Relaxed structures: InGaS2

One point defect at a time was put into InGaS2: S vacancy (next to 3 In); Ga vacancy; In vacancy. The perfect cell has 32 atoms. Its lattice was held, and the atoms relaxed.

A neutral S vacancy (next to 3 In) in InGaS2 (P-6m2), 32-atom cell, relaxed in PBE+D3(BJ) (VASP):
{"group": "P3m1", "cell": {"a": 7.454, "c": 15.842}, "sites": [["Ga", "1a", 0, 0, 0.4233], ["Ga", "1a", 0, 0, 0.5781], ["Ga", "3d", 0.0001, 0.5, 0.5799], ["Ga", "3d", 0.5003, 0.0007, 0.4247], ["In", "1b", "1/3", "2/3", 0.0864], ["In", "1b", "1/3", "2/3", 0.9109], ["In", "3d", 0.2987, 0.1494, 0.9065], ["In", "3d", 0.3293, 0.1647, 0.0852], ["S", "1a", 0, 0, 0.1694], ["S", "1b", "1/3", "2/3", 0.3606], ["S", "1b", "1/3", "2/3", 0.644], ["S", "3d", 0.3314, 0.1657, 0.6444], ["S", "3d", 0.3341, 0.167, 0.3597], ["S", "3d", 0.5007, 0.0014, 0.1654], ["S", "3d", 0.5015, 0.0029, 0.8324]]}

A neutral In vacancy in InGaS2 (P-6m2), 32-atom cell, relaxed in PBE+D3(BJ) (VASP):
{"group": "P3m1", "cell": {"a": 7.454, "c": 15.842}, "sites": [["Ga", "1a", 0, 0, 0.4193], ["Ga", "1a", 0, 0, 0.5751], ["Ga", "3d", 0.0017, 0.5009, 0.5749], ["Ga", "3d", 0.0018, 0.5009, 0.4196], ["In", "1b", "1/3", "2/3", 0.9971], ["In", "3d", 0.3166, 0.1583, 0.9089], ["In", "3d", 0.3166, 0.1583, 0.0853], ["S", "1a", 0, 0, 0.1766], ["S", "1a", 0, 0, 0.8176], ["S", "1b", "1/3", "2/3", 0.3531], ["S", "1b", "1/3", "2/3", 0.6413], ["S", "3d", 0.0495, 0.5247, 0.127], ["S", "3d", 0.0495, 0.5247, 0.8672], ["S", "3d", 0.3346, 0.1673, 0.6395], ["S", "3d", 0.3346, 0.1673, 0.355]]}
